Tetragonal ErNi9In2 from first principles

The starting structure is Materials Project mp-1190745.

VASP relaxed the atoms and the lattice in PBE, with PBE PAW potentials (Ni_pv, In_d, Er_3), a 520 eV cutoff, Gaussian smearing of 0.1 eV and 3×3×6 k-points along the computed cell's own vectors. The spins are collinear and spin–orbit coupling is left out, so no moment has an orbital part. An atom's moment is the part within a sphere round it, so the atoms' moments needn't add up to the cell's.

Computing times, on virtual CPUs of a shared Intel Xeon server
Method | k-points | Work | Runs | Total CPU time
PBE (VASP) | 3×3×6 | 1 cell of 24 atoms, relaxed | 2 | 2.3 h
A total includes any relaxation, mostly from another method's geometry, and further runs for band edges, spin states, other properties or references, whose cells and meshes can differ.

The 4f electrons of Er are frozen in the core, as in Er³⁺, so no computed moment includes theirs. By Hund's rules the free ion has 9 μB, from spin and orbit together, and a crystal's field can lower that. The PBE formation energy is against the pure elements, each relaxed by the same method, and has no fitted corrections. In a test on known compounds, such values lay typically 0.05 eV per atom from measured enthalpies, and over 0.18 in one case of ten. It doesn't show whether the crystal is stable against other compounds.

Property | Method and value
Net spin moment of the 24-atom cell, without the 4f electrons of Er | PBE gives 2.83 μB
Formation energy | PBE gives −0.219 eV/atom
Volume | PBE gives 13.53 Å³ per atom

In PBE the state given has parallel spins, and no gap or one of under 0.1 eV. Its spins started with sizes of 1.5 μB on Ni. The crystal was relaxed from a start with parallel spins. No other order was tried, so the true one is left open. The relaxation kept the symmetry of the atoms and their starting spins. Any distortions of under 0.02 Å were then averaged out.

The crystal is tetragonal, P4/mbm (No. 127), with a = 8.209 Å, c = 4.820 Å. These and the sites are of the conventional cell, and the computed one has 24 atoms.

Element | Site | Position | Spin moment in PBE, without the 4f electrons of Er (μB)
Ni | 2c | 0, 1/2, 1/2 | 0.13
Ni | 8j | 0.2052, 0.0635, 1/2 | 0.20
Ni | 8k | 0.1766, 0.3234, 0.2483 | 0.15
In | 4g | 0.3751, 0.1249, 0 | 0.00
Er | 2a | 0, 0, 0 | −0.04